Relaxed structures: Nd2O2Se

In Nd2O2Se, every Se atom was replaced by S or Te. Each began in the structure of Nd2O2Se, and the atoms and the lattice relaxed within its symmetry.

Nd2O2Se (P-3m1), spin-polarized, relaxed in PBEsol (VASP):
{"group": "P-3m1", "cell": {"a": 3.919, "c": 6.921}, "sites": [["Nd", "2d", "1/3", "2/3", 0.2894], ["O", "2d", "1/3", "2/3", 0.6239], ["Se", "1a", 0, 0, 0]]}

Nd2O2Se (P-3m1), spin-polarized, relaxed in r2SCAN+D3(BJ) (VASP):
{"group": "P-3m1", "cell": {"a": 3.97, "c": 6.97}, "sites": [["Nd", "2d", "1/3", "2/3", 0.2883], ["O", "2d", "1/3", "2/3", 0.6242], ["Se", "1a", 0, 0, 0]]}

Nd2O2Te (P-3m1), spin-polarized, relaxed in r2SCAN+D3(BJ) (VASP):
{"group": "P-3m1", "cell": {"a": 4.022, "c": 7.399}, "sites": [["Nd", "2d", "1/3", "2/3", 0.3034], ["O", "2d", "1/3", "2/3", 0.6169], ["Te", "1a", 0, 0, 0]]}
